CaZrSb2 (R-3m)

This crystal was derived from CaZrBi2 (R-3m; itself made from ErAs by substitution) by replacing Bi by Sb.

How was it computed?
Structure relaxed by PBE in the program ABINIT. Relaxed separately: the machine-learned potential MACE-MPA-0 and LDA (GPAW).

Computing times, on virtual CPUs of a shared server
Method | k-points | One run
PBE (ABINIT) | 10×10×10 | 2.7 min on 8 CPUs
LDA (GPAW) | 10×10×10 | not given
TPSS (VASP) | 10×10×10 | not given
MACE-MPA-0 | n/a | under 1 s on 1 CPU
One run is the wall time to compute the 4-atom cell from scratch, at fixed geometry with those k-points, plus any analysis of its bands, orbitals and charges, which differs between methods.

The density of states is a broadened average over interpolated bands, and can be 20% or more from the value at the Fermi level itself. The Fermi velocity is from interpolated bands, which at times puts it 10 to 20% too low.

What does the calculation predict?
Property | Method and value
Formation energy (eV/atom) | PBE gives −0.811, MACE-MPA-0 gives −0.807, LDA gives −0.878
Volume per atom (Å³) | PBE gives 28.28, MACE-MPA-0 gives 28.27, LDA gives 26.22
Bulk modulus (GPa) | MACE-MPA-0 gives 51
Density of states at E_F (states/eV per atom) | PBE gives 0.25, LDA gives 0.25
Shear modulus (GPa) | MACE-MPA-0 gives 32
Debye temperature from elasticity (K) | MACE-MPA-0 gives 260
Highest phonon at Γ (cm⁻¹) | MACE-MPA-0 gives 184
Mean Fermi velocity (10⁵ m/s) | PBE gives 5.8, LDA gives 6.3

It has no band gap in PBE, and the states at the Fermi level are mainly Zr d and Sb p.

What is known of its stability?
At 0 K, local-orbital BLYP in the program SIESTA finds no imaginary vibration at the zone centre.

Where are the atoms?
data_CaZrSb2
_symmetry_space_group_name_H-M 'R-3m'
_symmetry_Int_Tables_number 166
_cell_length_a 4.209
_cell_length_b 4.209
_cell_length_c 22.126
_cell_angle_alpha 90
_cell_angle_beta 90
_cell_angle_gamma 120
loop_
_atom_site_label
_atom_site_fract_x
_atom_site_fract_y
_atom_site_fract_z
Ca1 0 0 0
Zr1 0 0 0.5
Sb1 0 0 0.2425